Computed properties of Ag3In3PbSb (Pm)

This crystal was modelled from Ag3In3SnSb (Pm; itself made from Ag3Sn by substitution) by replacing Sn by Pb.

How was it computed?
We optimised the atoms and lattice with plane-wave r2SCAN in VASP, keeping the symmetry. For comparison we relaxed it with PBE (VASP) and the machine-learned potential PET-MAD-S 1.6.

Computing times, on virtual CPUs of a shared server
Method | k-points | One run
r2SCAN (VASP) | 5×8×6 | 3.9 min on 6 CPUs
PBE (VASP) | 5×8×6 | 3.2 min on 2 CPUs
LAK (VASP) | 5×8×6 | 12 min on 4 CPUs
PET-MAD-S 1.6 | n/a | under 1 s on 1 CPU
One run is the wall time to compute the 8-atom cell from scratch, at fixed geometry with those k-points, plus any analysis of its bands, orbitals and charges, which differs between methods.

The density of states is a broadened average over interpolated bands, and can be 20% or more from the value at the Fermi level itself.

Where are the atoms?
data_Ag3In3PbSb
_symmetry_space_group_name_H-M 'Pm'
_symmetry_Int_Tables_number 6
_cell_length_a 5.593
_cell_length_b 4.568
_cell_length_c 7.694
_cell_angle_alpha 90
_cell_angle_beta 90.13
_cell_angle_gamma 90
loop_
_atom_site_label
_atom_site_fract_x
_atom_site_fract_y
_atom_site_fract_z
Ag1 0.0296 0.5 0.1708
Ag2 0.5067 0 0.7079
Ag3 0.2214 0.5 0.8138
In1 0.3085 0 0.0723
In2 0.7853 0 0.2844
In3 0.7216 0.5 0.89
Pb1 0.4234 0.5 0.4236
Sb1 0.0035 0 0.6373

What is known of its stability?
At 0 K, PET-MAD-S 1.6 finds no imaginary vibration in a supercell of 64 atoms. In r2SCAN it is unstable against its elements.

What does the calculation predict?
Formation energy (eV/atom): r2SCAN gives 0.026, PBE gives 0.032, PET-MAD-S 1.6 gives 0.018
Volume per atom (Å³): r2SCAN gives 24.57, PBE gives 25.38, PET-MAD-S 1.6 gives 24.40
Bulk modulus (GPa): PET-MAD-S 1.6 gives 55
Density of states at E_F (states/eV per atom): r2SCAN gives 0.38, PBE gives 0.40

It has no band gap in r2SCAN.